Relaxed structures: WReO6

The Re and W atoms of WReO6 were arranged in different patterns on the sites that they share. All patterns used one cell of 16 atoms with 4 of these sites, and the atoms and the lattice relaxed.

WReO6 (I4/mmm), relaxed in PBEsol (VASP):
{"group": "I4/mmm", "cell": {"a": 5.354, "c": 7.577}, "sites": [["O", "4e", 0, 0, 0.2517], ["O", "8h", 0.2483, 0.2483, 0.5], ["Re", "2b", 0, 0, 0.5], ["W", "2a", 0, 0, 0]]}
